Relaxed structures: MgGe2Br6

In MgGe2Br6, one Ge atom in 8 was replaced by Ga, In or Sb. All runs used one cell of 36 atoms, in which the atoms and the lattice relaxed.

Ga substituting for Ge in MgGe2Br6 (P-3m1), 1 in 8, spin-polarized, relaxed in rVV10:
{"group": "P3m1", "cell": {"a": 7.964, "c": 18.948}, "sites": [["Br", "1a", 0, 0, 0.2551], ["Br", "1a", 0, 0, 0.753], ["Br", "1b", "1/3", "2/3", 0.0915], ["Br", "1b", "1/3", "2/3", 0.5755], ["Br", "1c", "2/3", "1/3", 0.4111], ["Br", "1c", "2/3", "1/3", 0.914], ["Br", "3d", 0, 0.5, 0.7531], ["Br", "3d", 0.1653, 0.3306, 0.9149], ["Br", "3d", 0.1667, 0.3334, 0.411], ["Br", "3d", 0.3304, 0.1652, 0.0902], ["Br", "3d", 0.3334, 0.1667, 0.5755], ["Br", "3d", 0.5, 0.0001, 0.2551], ["Ga", "1a", 0, 0, 0.0023], ["Ge", "1c", "2/3", "1/3", 0.6644], ["Ge", "3d", 0.1667, 0.3333, 0.6642], ["Ge", "3d", 0.5, 0, 0.0028], ["Mg", "1b", "1/3", "2/3", 0.333], ["Mg", "3d", 0.3334, 0.1667, 0.3331]]}

In substituting for Ge in MgGe2Br6 (P-3m1), 1 in 8, spin-polarized, relaxed in rVV10:
{"group": "P3m1", "cell": {"a": 8.0, "c": 18.984}, "sites": [["Br", "1a", 0, 0, 0.2559], ["Br", "1a", 0, 0, 0.7523], ["Br", "1b", "1/3", "2/3", 0.0913], ["Br", "1b", "1/3", "2/3", 0.5756], ["Br", "1c", "2/3", "1/3", 0.4113], ["Br", "1c", "2/3", "1/3", 0.9143], ["Br", "3d", 0.0005, 0.5003, 0.2565], ["Br", "3d", 0.1664, 0.3329, 0.4114], ["Br", "3d", 0.1724, 0.3448, 0.9121], ["Br", "3d", 0.3325, 0.1663, 0.5752], ["Br", "3d", 0.3445, 0.1723, 0.093], ["Br", "3d", 0.5005, 0.001, 0.7515], ["Ge", "1c", "2/3", "1/3", 0.6632], ["Ge", "3d", 0.0001, 0.5, 0.0028], ["Ge", "3d", 0.1665, 0.333, 0.6636], ["In", "1a", 0, 0, 0.0024], ["Mg", "1b", "1/3", "2/3", 0.3342], ["Mg", "3d", 0.3333, 0.1667, 0.3338]]}

Sb substituting for Ge in MgGe2Br6 (P-3m1), 1 in 8, spin-polarized, relaxed in rVV10:
{"group": "P3m1", "cell": {"a": 8.051, "c": 18.895}, "sites": [["Br", "1a", 0, 0, 0.2563], ["Br", "1a", 0, 0, 0.7518], ["Br", "1b", "1/3", "2/3", 0.0908], ["Br", "1b", "1/3", "2/3", 0.5757], ["Br", "1c", "2/3", "1/3", 0.4114], ["Br", "1c", "2/3", "1/3", 0.9148], ["Br", "3d", 0.0004, 0.5002, 0.2569], ["Br", "3d", 0.1665, 0.3329, 0.4114], ["Br", "3d", 0.1735, 0.347, 0.9121], ["Br", "3d", 0.332, 0.166, 0.5755], ["Br", "3d", 0.3462, 0.1731, 0.0926], ["Br", "3d", 0.5007, 0.0013, 0.7513], ["Ge", "1c", "2/3", "1/3", 0.6637], ["Ge", "3d", 0.1664, 0.3328, 0.6631], ["Ge", "3d", 0.5, 0.0001, 0.0027], ["Mg", "1b", "1/3", "2/3", 0.3345], ["Mg", "3d", 0.3333, 0.1666, 0.3342], ["Sb", "1a", 0, 0, 0.0014]]}
